Cubic Zr6Co16Ge7 from first principles

The starting structure is Materials Project mp-672654.

VASP relaxed the atoms and the lattice in PBE, with PBE PAW potentials (Co, Ge_d, Zr_sv), a 520 eV cutoff, Gaussian smearing of 0.1 eV and 4×4×4 k-points along the computed cell's own vectors. The spins are collinear and spin–orbit coupling is left out, so no moment has an orbital part. An atom's moment is the part within a sphere round it, so the atoms' moments needn't add up to the cell's.

Computing times, on virtual CPUs of a shared Intel Xeon server
Method | k-points | Work | Runs | Total CPU time
PBE (VASP) | 4×4×4 | 1 cell of 29 atoms, relaxed | 2 | 2.5 h
A total includes any relaxation, mostly from another method's geometry, and further runs for band edges, spin states, other properties or references, whose cells and meshes can differ.

The PBE formation energy is against the pure elements, each relaxed by the same method, and has no fitted corrections. In a test on known compounds, such values lay typically 0.05 eV per atom from measured enthalpies, and over 0.18 in one case of ten. It doesn't show whether the crystal is stable against other compounds.

Net spin moment of the 29-atom cell: PBE gives 0.00 μB
Formation energy: PBE gives −0.476 eV/atom
Volume: PBE gives 13.35 Å³ per atom

In PBE the state given has no atom with a moment of 0.1 μB or more, and no gap or one of under 0.1 eV. Its spins started with sizes of 2.5 μB on Co. The crystal was relaxed from a start with parallel spins. No antiparallel start was tried, and one might keep its moments. The relaxation kept the symmetry of the atoms and their starting spins. Any distortions of under 0.02 Å were then averaged out.

The crystal is cubic (Fm-3m). Its 29-atom cell in JSON:
{"lattice_angstrom": [[0.0, 5.7851, 5.7851], [5.7851, 0.0, 5.7851], [5.7851, 5.7851, 0.0]], "species": ["Co", "Co", "Co", "Co", "Co", "Co", "Co", "Co", "Co", "Co", "Co", "Co", "Co", "Co", "Co", "Co", "Ge", "Ge", "Ge", "Ge", "Ge", "Ge", "Ge", "Zr", "Zr", "Zr", "Zr", "Zr", "Zr"], "fractional": [[0.1209, 0.1209, 0.6373], [0.6704, 0.9888, 0.6704], [0.3627, 0.8791, 0.8791], [0.0112, 0.3296, 0.3296], [0.9888, 0.6704, 0.6704], [0.3296, 0.3296, 0.0112], [0.6704, 0.6704, 0.9888], [0.6373, 0.1209, 0.1209], [0.6704, 0.6704, 0.6704], [0.8791, 0.8791, 0.3627], [0.1209, 0.1209, 0.1209], [0.8791, 0.3627, 0.8791], [0.8791, 0.8791, 0.8791], [0.3296, 0.3296, 0.3296], [0.1209, 0.6373, 0.1209], [0.3296, 0.0112, 0.3296], [0.0, 0.5, 0.0], [0.0, 0.0, 0.5], [0.0, 0.0, 0.0], [0.5, 0.5, 0.0], [0.5, 0.0, 0.5], [0.5, 0.0, 0.0], [0.0, 0.5, 0.5], [0.7061, 0.2939, 0.2939], [0.2939, 0.2939, 0.7061], [0.2939, 0.7061, 0.7061], [0.7061, 0.7061, 0.2939], [0.2939, 0.7061, 0.2939], [0.7061, 0.2939, 0.7061]]}

Spin moments in μB, in the same order of atoms:
PBE: 0.00 0.00 0.00 0.00 0.00 0.00 0.00 0.00 0.00 0.00 0.00 0.00 0.00 0.00 0.00 0.00 0.00 0.00 0.00 0.00 0.00 0.00 0.00 0.00 0.00 0.00 0.00 0.00 0.00